Computed properties of TiCo4Ga3 (Pmmm)

TiCo4Ga3 was modelled from MnCo4Ga3 (Pmmm) by replacing Mn by Ti.

Structure relaxed by r2SCAN in the program VASP. Relaxed separately: PBEsol (GPAW) and the machine-learned potential MACE-MPA-0.

Computing times, on virtual CPUs of a shared Intel Xeon server
Method | k-points | One run
r2SCAN (VASP) | 14×10×5 | not given
r2SCAN (GPAW) | 14×10×5 | 4.3 min on 8 CPUs
PBEsol (GPAW) | 14×10×5 | 95 s on 8 CPUs
MACE-MPA-0 | n/a | under 1 s on 1 CPU
PBEsol+DMFT (w2dynamics) | 12×10×4 | not given
One run is the wall time to compute the 8-atom cell from scratch, at fixed geometry with those k-points, plus any analysis of its bands, orbitals and charges, which differs between methods. DMFT's k-points and times are for primitive cells, which can have fewer atoms, and one run covers its bands and all the iterations of its loop.

The properties listed below are for a state with no moment on Co. The density of states is a broadened average over interpolated bands, and can be 20% or more from the value at the Fermi level itself. A review of the runs doubts the formation energy and density of states from r2SCAN (VASP), as a missing or small moment may come from starting with too little spin, or none.

The crystal is orthorhombic (Pmmm). Its primitive cell in extended XYZ format, in Å:
8
Lattice="0 0 3.039 -3.9509 0 0 0 -7.8678 0" pbc="T T T"
Ti 0 0 0
Co -1.975 0 1.52
Co -1.975 -3.934 1.52
Co 0 -1.962 1.52
Co 0 -5.906 1.52
Ga 0 -3.934 0
Ga -1.975 -1.968 0
Ga -1.975 -5.9 0

Property | Method and value
Formation energy (eV/atom) | r2SCAN gives −0.289, PBEsol gives −0.408, MACE-MPA-0 gives −0.366
Volume per atom (Å³) | r2SCAN gives 11.81, PBEsol gives 11.83, MACE-MPA-0 gives 12.22
Bulk modulus (GPa) | MACE-MPA-0 gives 177
Density of states at E_F (states/eV per atom) | r2SCAN gives 0.46, PBEsol gives 0.50

It has no band gap in r2SCAN, and the states at the Fermi level are mainly Co d. Dynamical mean-field theory (PBEsol+DMFT in w2dynamics; U = 7.3 eV and J = 0.88 eV on Co d; U = 3.7 eV and J = 0.57 eV on Ti d) describes the paramagnet at 600 K. Such results depend on U and J. The paramagnet is a Fermi liquid. It has a mass enhancement of 1.4 and no large unscreened d moment.

At 0 K, MACE-MPA-0 finds no imaginary vibration in a supercell of 64 atoms.